Relaxed structures: GeSi2O6

In GeSi2O6, every Ge atom was replaced by C, Sn or Hf. Each began in the structure of GeSi2O6, and the atoms and the lattice relaxed within its symmetry.

CSi2O6 (C222), unstable to distortion according to a learned potential, relaxed in PBEsol (GPAW):
{"group": "C222", "cell": {"a": 4.907, "b": 8.16, "c": 5.273}, "sites": [["C", "2b", 0, 0.5, 0], ["O", "4h", 0, 0.1897, 0.5], ["O", "8l", 0.1723, 0.408, 0.149], ["Si", "4k", 0.25, 0.25, 0.3217]]}
